Crystal record: V2Mn12P7 (P-6)

The starting structure is that of Sc2Co12P7 (P-6), with Sc replaced by V, and Co replaced by Mn.

VASP relaxed the atoms and the lattice in PBE, with PBE PAW potentials (P, V_pv, Mn_pv), a 520 eV cutoff, Gaussian smearing of 0.1 eV and 4×4×8 k-points along the computed cell's own vectors. The spins are collinear and spin–orbit coupling is left out, so no moment has an orbital part. An atom's moment is the part within a sphere round it, so the atoms' moments needn't add up to the cell's. In a test, such moments on V to Ni lay typically 0.2 to 0.4 μB from measured ordered moments. In a test, a search of spin orders like the one below ended with antiparallel spins for three in four known antiferromagnets, and with parallel ones for seven in eight ferromagnets.

Computing times, on virtual CPUs of a shared server
Method | k-points | Work | Runs | Total CPU time
PBE (VASP) | 4×4×8 | 1 cell of 21 atoms, relaxed | 6 | 8.1 h
A total includes any relaxation, mostly from another method's geometry, and further runs for band edges, spin states, other properties or references, whose cells and meshes can differ.

The PBE formation energy is against the pure elements, each relaxed by the same method, and has no fitted corrections. In a test on known compounds, such values lay typically 0.05 eV per atom from measured enthalpies, and over 0.18 in one case of ten. It doesn't show whether the crystal is stable against other compounds.

Net spin moment of the 21-atom cell: PBE gives 14.08 μB
Formation energy: PBE gives −0.518 eV/atom
Volume: PBE gives 11.87 Å³ per atom

In PBE the state given has antiparallel spins that don't cancel, and no gap or one of under 0.1 eV. Its spins started with sizes of 2.5 μB on V and 4 μB on Mn. The crystal was first relaxed from a start with parallel spins, and two other patterns of signs were then tried at that geometry. The first state is the one given. The nearest other had antiparallel spins that don't cancel, with a net moment of 7.19 μB for this cell, and lay 44 meV per atom of Mn or V above it. An order that wasn't tried may lie lower. The relaxation kept the symmetry of the atoms and their starting spins. Any distortions of under 0.02 Å were then averaged out.

The crystal is hexagonal, P-6 (No. 174), with a = 9.045 Å, c = 3.518 Å. These and the sites are of the conventional cell, and the computed one has 21 atoms.

Element | Site | Position | Spin moment in PBE (μB)
P | 3j | 0.0407, 0.2461, 0 | −0.06
P | 3k | 0.6190, 0.0868, 1/2 | −0.04
P | 1c | 1/3, 2/3, 0 | −0.06
V | 1e | 2/3, 1/3, 0 | −1.24
V | 1b | 0, 0, 1/2 | −1.47
Mn | 3j | 0.2802, 0.2373, 0 | 1.36
Mn | 3j | 0.0494, 0.5043, 0 | 0.42
Mn | 3k | 0.3793, 0.1046, 1/2 | 1.50
Mn | 3k | 0.2307, 0.4363, 1/2 | 2.44